Orthorhombic Mg2Cd2HgSe5 from first principles

This crystal was modelled from Mg2Cd2HgTe5 (Imm2; itself made from CdTe by substitution) by replacing Te by Se.

How was it computed?
Structure relaxed by r2SCAN in our DFT code. Also run on that structure: the hybrid HSE06 (VASP). Relaxed separately: PBEsol (our DFT code) and the machine-learned potential MACE-MPA-0.

Computing times, on virtual CPUs of a shared AMD EPYC server
Method | k-points | One run
r2SCAN (our DFT code) | 5×5×5 | 2.2 min on 1 CPU
PBEsol (our DFT code) | 5×5×5 | 83 s on 1 CPU
r2SCAN+SOC (our DFT code) | 5×5×5 | 2.2 min on 2 CPUs
TASK (GPAW) | 5×5×5 | not given
HISS (our DFT code) | 3×3×3 | 64 s on 2 CPUs
HSE06 (VASP) | 3×3×3 | not given
MACE-MPA-0 | n/a | under 1 s on 1 CPU
One run is the wall time to compute the 10-atom cell from scratch, at fixed geometry with those k-points, plus any analysis of its bands, orbitals and charges, which differs between methods.

Spin-orbit coupling is left out of the properties listed below, though the crystal holds Hg.

What does the calculation predict?
Property | r2SCAN | HSE06 | PBEsol | MACE-MPA-0
Band gap (eV) | 1.43 | 1.90 | 0.90 | n/a
Formation energy (eV/atom) | −0.937 | n/a | −0.747 | −0.793
Volume per atom (Å³) | 27.91 | n/a | 27.43 | 29.11
Mean static permittivity | 10.3 | n/a | n/a | n/a
Bulk modulus (GPa) | n/a | n/a | 50 | 40
Harmonic-mean electron mass (m_e) | 0.142 | n/a | 0.098 | n/a

In r2SCAN the gap is direct; the valence edge is mainly Se p.

What is known of its stability?
At 0 K, r2SCAN finds no imaginary vibration at the zone centre, though PBEsol finds a vibration that is very soft or unstable.

Where are the atoms?
{"space_group": "Imm2 (No. 44)", "abc_angstrom": [4.308, 21.491, 6.029], "angles": [90, 90, 90], "sites": [["Mg", "4d", 0, 0.4006, 0.0014], ["Cd", "4d", 0, 0.1997, 0.9998], ["Se", "4d", 0, 0.3027, 0.7566], ["Se", "4d", 0, 0.1007, 0.7363], ["Se", "2b", 0.5, 0, 0.263], ["Hg", "2a", 0, 0, 0.9989]]}

Mg has 4 Se at 2.57 to 2.58 Å; Cd has 4 Se at 2.65 to 2.66 Å; Hg has 4 Se at 2.68 Å.